Relaxed structures: CdSc2SnO6

A uniaxial stress strained CdSc2SnO6 along [0001]. Positive strain is tensile. Indices refer to the conventional cell of the ordered crystal (R3). The atoms and the rest of the lattice relaxed, so that the only stress is the imposed one.

CdSc2SnO6 (R3), relaxed in r2SCAN (VASP):
{"group": "R3", "cell": {"a": 5.434, "c": 14.56}, "sites": [["Cd", "3a", 0, 0, 0.0124], ["O", "9b", 0.0159, 0.3491, 0.5552], ["O", "9b", 0.0314, 0.6302, 0.0615], ["Sc", "3a", 0, 0, 0.2875], ["Sc", "3a", 0, 0, 0.7933], ["Sn", "3a", 0, 0, 0.4949]]}

CdSc2SnO6 (R3), -1% uniaxial strain along [0001], relaxed in r2SCAN (VASP):
{"group": "R3", "cell": {"a": 5.448, "c": 14.415}, "sites": [["Cd", "3a", 0, 0, 0.0133], ["O", "9b", 0.0165, 0.3495, 0.5552], ["O", "9b", 0.0319, 0.6305, 0.0613], ["Sc", "3a", 0, 0, 0.287], ["Sc", "3a", 0, 0, 0.7928], ["Sn", "3a", 0, 0, 0.4954]]}

CdSc2SnO6 (R3), -1% uniaxial strain along [0001], relaxed in PBEsol (VASP):
{"group": "R3", "cell": {"a": 5.432, "c": 14.355}, "sites": [["Cd", "3a", 0, 0, 0.986], ["O", "9b", 0.0186, 0.3501, 0.778], ["O", "9b", 0.0682, 0.704, 0.2725], ["Sc", "3a", 0, 0, 0.2072], ["Sc", "3a", 0, 0, 0.713], ["Sn", "3a", 0, 0, 0.504]]}

CdSc2SnO6 (R3), -0.5% uniaxial strain along [0001], relaxed in r2SCAN (VASP):
{"group": "R3", "cell": {"a": 5.441, "c": 14.488}, "sites": [["Cd", "3a", 0, 0, 0.9871], ["O", "9b", 0.0003, 0.3174, 0.1115], ["O", "9b", 0.068, 0.703, 0.2719], ["Sc", "3a", 0, 0, 0.2069], ["Sc", "3a", 0, 0, 0.7127], ["Sn", "3a", 0, 0, 0.5048]]}

CdSc2SnO6 (R3), -0.5% uniaxial strain along [0001], relaxed in PBEsol (VASP):
{"group": "R3", "cell": {"a": 5.425, "c": 14.427}, "sites": [["Cd", "3a", 0, 0, 0.0135], ["O", "9b", 0.002, 0.3169, 0.8886], ["O", "9b", 0.0307, 0.6291, 0.0609], ["Sc", "3a", 0, 0, 0.2873], ["Sc", "3a", 0, 0, 0.793], ["Sn", "3a", 0, 0, 0.4958]]}

CdSc2SnO6 (R3), +0.5% uniaxial strain along [0001], relaxed in r2SCAN (VASP):
{"group": "R3", "cell": {"a": 5.427, "c": 14.633}, "sites": [["Cd", "3a", 0, 0, 0.012], ["O", "9b", 0.0157, 0.3489, 0.5551], ["O", "9b", 0.0312, 0.6301, 0.0616], ["Sc", "3a", 0, 0, 0.2877], ["Sc", "3a", 0, 0, 0.7935], ["Sn", "3a", 0, 0, 0.4946]]}

CdSc2SnO6 (R3), +0.5% uniaxial strain along [0001], relaxed in PBEsol (VASP):
{"group": "R3", "cell": {"a": 5.411, "c": 14.572}, "sites": [["Cd", "3a", 0, 0, 0.0127], ["O", "9b", 0.0022, 0.3174, 0.8886], ["O", "9b", 0.0302, 0.6288, 0.0611], ["Sc", "3a", 0, 0, 0.2878], ["Sc", "3a", 0, 0, 0.7934], ["Sn", "3a", 0, 0, 0.4952]]}

CdSc2SnO6 (R3), +1% uniaxial strain along [0001], relaxed in r2SCAN (VASP):
{"group": "R3", "cell": {"a": 5.42, "c": 14.706}, "sites": [["Cd", "3a", 0, 0, 0.9884], ["O", "9b", 0, 0.3179, 0.1116], ["O", "9b", 0.0678, 0.7034, 0.2716], ["Sc", "3a", 0, 0, 0.2063], ["Sc", "3a", 0, 0, 0.7121], ["Sn", "3a", 0, 0, 0.5056]]}

CdSc2SnO6 (R3), +1% uniaxial strain along [0001], relaxed in PBEsol (VASP):
{"group": "R3", "cell": {"a": 5.404, "c": 14.645}, "sites": [["Cd", "3a", 0, 0, 0.9878], ["O", "9b", 0.0179, 0.349, 0.7781], ["O", "9b", 0.068, 0.7047, 0.2721], ["Sc", "3a", 0, 0, 0.2064], ["Sc", "3a", 0, 0, 0.712], ["Sn", "3a", 0, 0, 0.505]]}

CdSc2SnO6 (R3), +1% uniaxial strain along [0001], other dimensions held, relaxed in r2SCAN (VASP):
{"group": "R3", "cell": {"a": 5.434, "c": 14.706}, "sites": [["Cd", "3a", 0, 0, 0.0118], ["O", "9b", 0.0153, 0.3486, 0.555], ["O", "9b", 0.0312, 0.63, 0.0618], ["Sc", "3a", 0, 0, 0.2879], ["Sc", "3a", 0, 0, 0.7936], ["Sn", "3a", 0, 0, 0.4944]]}

CdSc2SnO6 (R3), +1% uniaxial strain along [0001], other dimensions held, relaxed in PBEsol (VASP):
{"group": "R3", "cell": {"a": 5.418, "c": 14.645}, "sites": [["Cd", "3a", 0, 0, 0.0124], ["O", "9b", 0.0022, 0.3178, 0.8885], ["O", "9b", 0.0302, 0.6288, 0.0613], ["Sc", "3a", 0, 0, 0.2879], ["Sc", "3a", 0, 0, 0.7936], ["Sn", "3a", 0, 0, 0.495]]}
